Trigonal TiV2CN2 from first principles

TiV2CN2 was built from TiNb2CN2 (P-3m1; itself made from NbN by substitution) by replacing Nb by V.

Method
The geometry is from r2SCAN (500 eV cutoff) under symmetry constraints. Values from the hybrid HSE06 follow a separate relaxation.

Computing times, on virtual CPUs of a shared Intel Xeon server
Method | k-points | One run
r2SCAN | 13×13×5 | 26 s on 1 CPU
r2SCAN+SOC | 13×13×5 | 82 s on 1 CPU
HSEsol | 11×11×4 | 56 s on 2 CPUs
HSE06 | 11×11×4 | 61 s on 2 CPUs
One run is the wall time to compute the 6-atom cell from scratch, at fixed geometry with those k-points, plus any analysis of its bands, orbitals and charges, which differs between methods.

The formation energy's elemental references include diamond-cubic C. The plasma energy is the unscreened one, from the bands' slopes on the Fermi surface, which was sampled on a fine grid of its own, and not on the k-mesh. It is not the plasmon's energy, which is shifted by transitions between bands. Among metals that have been measured, Drude fits to optical data mostly come within 10% of such values for simple and noble metals. They are up to about 40% lower for transition metals and their compounds, and lower still for strongly correlated ones. The mean over directions is a root mean square. The product ρλ of resistivity and mean free path follows from the Fermi surface alone, which was sampled on a fine grid of its own, and not on the k-mesh. It assumes one mean free path λ for all electrons, and gives neither ρ nor λ by itself. The smaller it is, the less resistivity a thin film's or wire's surfaces add. As a guide to real films it is rough: among metals that have been measured, fits to resistivity against thickness match it for some, and are larger for most, at times tenfold. The mean over directions is a harmonic one. HSE06 tends to make a metal's bands too wide and its moments too large, so a GGA is often nearer to measurement.

Properties
Property | r2SCAN | HSE06
Formation energy (eV/atom) | −1.234 | −1.144
Volume per atom (Å³) | 9.01 | 8.83
Drude plasma energy (mean over directions), in eV | 5.74 | n/a
Resistivity times mean free path, ρλ (mean over directions), in 10⁻¹⁶ Ω m² | 6.76 | n/a

It has no band gap in r2SCAN, and the states at the Fermi level are mainly V d and Ti d. It has none in HSEsol or HSE06 either.

Stability
At 0 K, r2SCAN finds an imaginary vibration in a supercell of 300 atoms, which may only come from too few k-points, though PBEsol in a DFT program finds no imaginary vibration in a supercell of 300 atoms.

Structure
The crystal is trigonal, P-3m1 (No. 164), with a = 2.946 Å, c = 7.192 Å. Its sites are C 1b (0, 0, 1/2); N 2d (1/3, 2/3, 0.168); Ti 1a (0, 0, 0); V 2d (2/3, 1/3, 0.341).